Relaxed structures: Ca6SnGeO2

In Ca6SnGeO2, one Ge atom in 4 was replaced by P or Sb. All runs used one cell of 40 atoms, in which the atoms and the lattice relaxed.

P substituting for Ge in Ca6SnGeO2 (Fm-3m), 1 in 4, relaxed in PBEsol (Quantum ESPRESSO):
{"group": "Pm-3m", "cell": {"a": 9.43}, "sites": [["Ca", "12i", 0, 0.2511, 0.2511], ["Ca", "12j", 0.25, 0.25, 0.5], ["Ge", "3c", 0, 0.5, 0.5], ["O", "8g", 0.2489, 0.2489, 0.2489], ["P", "1a", 0, 0, 0], ["Sn", "1b", 0.5, 0.5, 0.5], ["Sn", "3d", 0, 0, 0.5]]}

Sb substituting for Ge in Ca6SnGeO2 (Fm-3m), 1 in 4, spin-polarized, relaxed in PBEsol (Quantum ESPRESSO):
{"group": "Pm-3m", "cell": {"a": 9.464}, "sites": [["Ca", "12i", 0, 0.2544, 0.2544], ["Ca", "12j", 0.2506, 0.2506, 0.5], ["Ge", "3c", 0, 0.5, 0.5], ["O", "8g", 0.2501, 0.2501, 0.2501], ["Sb", "1a", 0, 0, 0], ["Sn", "1b", 0.5, 0.5, 0.5], ["Sn", "3d", 0, 0, 0.5]]}
